Cubic LaYCd2 from first principles

This crystal was built from LaYAg2 (Fm-3m) by replacing Ag by Cd.

Method
Structure relaxed by r2SCAN in our DFT code. Relaxed separately: PBEsol (our DFT code).

Computing times, on virtual CPUs of a shared Intel Xeon server
Method | k-points | One run
r2SCAN (our DFT code) | 9×9×9 | 25 s on 1 CPU
r2SCAN (VASP) | 9×9×9 | not given
PBEsol (our DFT code) | 9×9×9 | 24 s on 1 CPU
MS-B86bl (VASP) | 9×9×9 | not given
r2SCAN+SOC (our DFT code) | 9×9×9 | 69 s on 1 CPU
HSE06 (our DFT code) | 7×7×7 | 64 s on 4 CPUs
One run is the wall time to compute the 4-atom cell from scratch, at fixed geometry with those k-points, plus any analysis of its bands, orbitals and charges, which differs between methods.

The plasma energy is the unscreened one, from the bands' slopes on the Fermi surface, which was sampled on a fine grid of its own, and not on the k-mesh. It is not the plasmon's energy, which is shifted by transitions between bands. Among metals that have been measured, Drude fits to optical data mostly come within 10% of such values for simple and noble metals. They are up to about 40% lower for transition metals and their compounds, and lower still for strongly correlated ones. The product ρλ of resistivity and mean free path follows from the Fermi surface alone, which was sampled on a fine grid of its own, and not on the k-mesh. It assumes one mean free path λ for all electrons, and gives neither ρ nor λ by itself. The smaller it is, the less resistivity a thin film's or wire's surfaces add. As a guide to real films it is rough: among metals that have been measured, fits to resistivity against thickness match it for some, and are larger for most, at times tenfold.

Structure
The crystal is cubic (Fm-3m). Its primitive cell in extended XYZ format, in Å:
4
Lattice="0 3.8458 3.8458 3.8458 0 3.8458 3.8458 3.8458 0" pbc="T T T"
Y 3.846 3.846 3.846
Cd 1.923 1.923 1.923
Cd 5.769 5.769 5.769
La 0 0 0

Properties
Property | Method and value
Formation energy (eV/atom) | r2SCAN gives −0.374, PBEsol gives −0.321
Volume per atom (Å³) | r2SCAN gives 28.44, PBEsol gives 27.12
Drude plasma energy (mean over directions), in eV | r2SCAN gives 3.32, PBEsol gives 2.93
Resistivity times mean free path, ρλ (mean over directions), in 10⁻¹⁶ Ω m² | r2SCAN gives 14.7, PBEsol gives 14.7

It has no band gap in r2SCAN, and the states at the Fermi level are mainly Y d and La d. It has none in HSE06 either.

Stability
At 0 K, PBEsol finds an imaginary vibration in a supercell of 32 atoms, which may only come from too few k-points.